Relaxed structures: Cd3HgZn2S6

In Cd3HgZn2S6, one S atom in 18 (site 5 of 6) was replaced by N, P or Te. All runs used one cell of 36 atoms, in which the atoms and the lattice relaxed.

Cd3HgZn2S6 (P3m1), relaxed in r2SCAN+rVV10:
{"group": "P3m1", "cell": {"a": 4.01, "c": 19.929}, "sites": [["Cd", "1a", 0, 0, 0.9986], ["Cd", "1c", "2/3", "1/3", 0.1731], ["Cd", "1c", "2/3", "1/3", 0.824], ["Hg", "1a", 0, 0, 0.497], ["S", "1a", 0, 0, 0.3702], ["S", "1a", 0, 0, 0.8725], ["S", "1b", "1/3", "2/3", 0.221], ["S", "1b", "1/3", "2/3", 0.548], ["S", "1c", "2/3", "1/3", 0.0471], ["S", "1c", "2/3", "1/3", 0.6973], ["Zn", "1b", "1/3", "2/3", 0.3372], ["Zn", "1b", "1/3", "2/3", 0.6639]]}

N substituting for S (site 5 of 6) in Cd3HgZn2S6 (P3m1), 1 in 18, spin-polarized, relaxed in r2SCAN:
{"group": "P31m", "cell": {"a": 6.878, "c": 20.05}, "sites": [["Cd", "1a", 0, 0, 0.9996], ["Cd", "2b", "1/3", "2/3", 0.9991], ["Cd", "3c", 0, 0.6655, 0.1759], ["Cd", "3c", 0, 0.6666, 0.8229], ["Hg", "1a", 0, 0, 0.4732], ["Hg", "2b", "1/3", "2/3", 0.4944], ["N", "1a", 0, 0, 0.3663], ["S", "1a", 0, 0, 0.8738], ["S", "2b", "1/3", "2/3", 0.3703], ["S", "2b", "1/3", "2/3", 0.8736], ["S", "3c", 0, 0.3204, 0.5459], ["S", "3c", 0, 0.3309, 0.2255], ["S", "3c", 0, 0.6648, 0.6969], ["S", "3c", 0, 0.666, 0.0499], ["Zn", "3c", 0, 0.2845, 0.3425], ["Zn", "3c", 0, 0.3309, 0.6612]]}

N substituting for S (site 5 of 6) in Cd3HgZn2S6 (P3m1), 1 in 18, spin-polarized, relaxed in PBEsol:
{"group": "P31m", "cell": {"a": 6.824, "c": 19.863}, "sites": [["Cd", "1a", 0, 0, 0.9995], ["Cd", "2b", "1/3", "2/3", 0.999], ["Cd", "3c", 0, 0.6658, 0.1759], ["Cd", "3c", 0, 0.6666, 0.8228], ["Hg", "1a", 0, 0, 0.4745], ["Hg", "2b", "1/3", "2/3", 0.4945], ["N", "1a", 0, 0, 0.3668], ["S", "1a", 0, 0, 0.8737], ["S", "2b", "1/3", "2/3", 0.3699], ["S", "2b", "1/3", "2/3", 0.8736], ["S", "3c", 0, 0.3208, 0.5454], ["S", "3c", 0, 0.3313, 0.2253], ["S", "3c", 0, 0.6649, 0.6968], ["S", "3c", 0, 0.6661, 0.0497], ["Zn", "3c", 0, 0.2853, 0.3433], ["Zn", "3c", 0, 0.331, 0.6612]]}

N substituting for S (site 5 of 6) in Cd3HgZn2S6 (P3m1), 1 in 18, spin-polarized, relaxed in r2SCAN+rVV10:
{"group": "P31m", "cell": {"a": 6.836, "c": 20.0}, "sites": [["Cd", "1a", 0, 0, 0.9993], ["Cd", "2b", "1/3", "2/3", 0.9988], ["Cd", "3c", 0, 0.6657, 0.1758], ["Cd", "3c", 0, 0.6666, 0.8225], ["Hg", "1a", 0, 0, 0.473], ["Hg", "2b", "1/3", "2/3", 0.4944], ["N", "1a", 0, 0, 0.3662], ["S", "1a", 0, 0, 0.8738], ["S", "2b", "1/3", "2/3", 0.3703], ["S", "2b", "1/3", "2/3", 0.8738], ["S", "3c", 0, 0.3196, 0.546], ["S", "3c", 0, 0.3312, 0.2259], ["S", "3c", 0, 0.6647, 0.6968], ["S", "3c", 0, 0.6661, 0.0501], ["Zn", "3c", 0, 0.2854, 0.3429], ["Zn", "3c", 0, 0.3308, 0.6611]]}

P substituting for S (site 5 of 6) in Cd3HgZn2S6 (P3m1), 1 in 18, spin-polarized, relaxed in r2SCAN:
{"group": "P31m", "cell": {"a": 6.968, "c": 20.07}, "sites": [["Cd", "1a", 0, 0, 0.9981], ["Cd", "2b", "1/3", "2/3", 0.9992], ["Cd", "3c", 0, 0.666, 0.8247], ["Cd", "3c", 0, 0.6706, 0.173], ["Hg", "1a", 0, 0, 0.4867], ["Hg", "2b", "1/3", "2/3", 0.4978], ["P", "1a", 0, 0, 0.3673], ["S", "1a", 0, 0, 0.8724], ["S", "2b", "1/3", "2/3", 0.3713], ["S", "2b", "1/3", "2/3", 0.8732], ["S", "3c", 0, 0.3288, 0.549], ["S", "3c", 0, 0.3373, 0.2204], ["S", "3c", 0, 0.6664, 0.6984], ["S", "3c", 0, 0.6675, 0.0469], ["Zn", "3c", 0, 0.3298, 0.3374], ["Zn", "3c", 0, 0.3333, 0.6643]]}

P substituting for S (site 5 of 6) in Cd3HgZn2S6 (P3m1), 1 in 18, spin-polarized, relaxed in PBEsol:
{"group": "P31m", "cell": {"a": 6.918, "c": 19.857}, "sites": [["Cd", "1a", 0, 0, 0.9984], ["Cd", "2b", "1/3", "2/3", 0.9993], ["Cd", "3c", 0, 0.6661, 0.8249], ["Cd", "3c", 0, 0.6704, 0.1731], ["Hg", "1a", 0, 0, 0.4881], ["Hg", "2b", "1/3", "2/3", 0.4977], ["P", "1a", 0, 0, 0.3674], ["S", "1a", 0, 0, 0.8724], ["S", "2b", "1/3", "2/3", 0.3711], ["S", "2b", "1/3", "2/3", 0.8731], ["S", "3c", 0, 0.3294, 0.5485], ["S", "3c", 0, 0.3371, 0.2201], ["S", "3c", 0, 0.6666, 0.6984], ["S", "3c", 0, 0.6674, 0.0467], ["Zn", "3c", 0, 0.3298, 0.3378], ["Zn", "3c", 0, 0.3335, 0.6644]]}

P substituting for S (site 5 of 6) in Cd3HgZn2S6 (P3m1), 1 in 18, spin-polarized, relaxed in r2SCAN+rVV10:
{"group": "P31m", "cell": {"a": 6.927, "c": 20.009}, "sites": [["Cd", "1a", 0, 0, 0.9977], ["Cd", "2b", "1/3", "2/3", 0.9991], ["Cd", "3c", 0, 0.6658, 0.8244], ["Cd", "3c", 0, 0.6711, 0.1729], ["Hg", "1a", 0, 0, 0.4865], ["Hg", "2b", "1/3", "2/3", 0.4976], ["P", "1a", 0, 0, 0.3671], ["S", "1a", 0, 0, 0.8724], ["S", "2b", "1/3", "2/3", 0.3714], ["S", "2b", "1/3", "2/3", 0.8734], ["S", "3c", 0, 0.3284, 0.5491], ["S", "3c", 0, 0.3378, 0.2207], ["S", "3c", 0, 0.6664, 0.6983], ["S", "3c", 0, 0.6677, 0.0471], ["Zn", "3c", 0, 0.3303, 0.3376], ["Zn", "3c", 0, 0.3333, 0.6644]]}

Te substituting for S (site 5 of 6) in Cd3HgZn2S6 (P3m1), 1 in 18, relaxed in r2SCAN:
{"group": "P31m", "cell": {"a": 7.038, "c": 20.074}, "sites": [["Cd", "1a", 0, 0, 0.9975], ["Cd", "2b", "1/3", "2/3", 0.9986], ["Cd", "3c", 0, 0.6665, 0.8256], ["Cd", "3c", 0, 0.6701, 0.1708], ["Hg", "1a", 0, 0, 0.509], ["Hg", "2b", "1/3", "2/3", 0.4979], ["S", "1a", 0, 0, 0.8719], ["S", "2b", "1/3", "2/3", 0.37], ["S", "2b", "1/3", "2/3", 0.8724], ["S", "3c", 0, 0.338, 0.217], ["S", "3c", 0, 0.3402, 0.5507], ["S", "3c", 0, 0.6676, 0.0448], ["S", "3c", 0, 0.6685, 0.6991], ["Te", "1a", 0, 0, 0.3718], ["Zn", "3c", 0, 0.3367, 0.6663], ["Zn", "3c", 0, 0.3601, 0.3329]]}

Te substituting for S (site 5 of 6) in Cd3HgZn2S6 (P3m1), 1 in 18, relaxed in PBEsol:
{"group": "P31m", "cell": {"a": 6.984, "c": 19.885}, "sites": [["Cd", "1a", 0, 0, 0.9975], ["Cd", "2b", "1/3", "2/3", 0.9986], ["Cd", "3c", 0, 0.6665, 0.8258], ["Cd", "3c", 0, 0.67, 0.1707], ["Hg", "1a", 0, 0, 0.509], ["Hg", "2b", "1/3", "2/3", 0.4982], ["S", "1a", 0, 0, 0.8718], ["S", "2b", "1/3", "2/3", 0.3703], ["S", "2b", "1/3", "2/3", 0.8724], ["S", "3c", 0, 0.3379, 0.2167], ["S", "3c", 0, 0.3399, 0.5505], ["S", "3c", 0, 0.6677, 0.0446], ["S", "3c", 0, 0.6685, 0.6992], ["Te", "1a", 0, 0, 0.3714], ["Zn", "3c", 0, 0.3364, 0.6667], ["Zn", "3c", 0, 0.3605, 0.333]]}

Te substituting for S (site 5 of 6) in Cd3HgZn2S6 (P3m1), 1 in 18, relaxed in r2SCAN+rVV10:
{"group": "P31m", "cell": {"a": 7.0, "c": 19.999}, "sites": [["Cd", "1a", 0, 0, 0.9973], ["Cd", "2b", "1/3", "2/3", 0.9984], ["Cd", "3c", 0, 0.6664, 0.8253], ["Cd", "3c", 0, 0.6703, 0.1708], ["Hg", "1a", 0, 0, 0.5096], ["Hg", "2b", "1/3", "2/3", 0.4973], ["S", "1a", 0, 0, 0.8719], ["S", "2b", "1/3", "2/3", 0.3699], ["S", "2b", "1/3", "2/3", 0.8724], ["S", "3c", 0, 0.3381, 0.2173], ["S", "3c", 0, 0.3409, 0.5508], ["S", "3c", 0, 0.6677, 0.045], ["S", "3c", 0, 0.6688, 0.6989], ["Te", "1a", 0, 0, 0.3723], ["Zn", "3c", 0, 0.3368, 0.6664], ["Zn", "3c", 0, 0.3599, 0.3331]]}
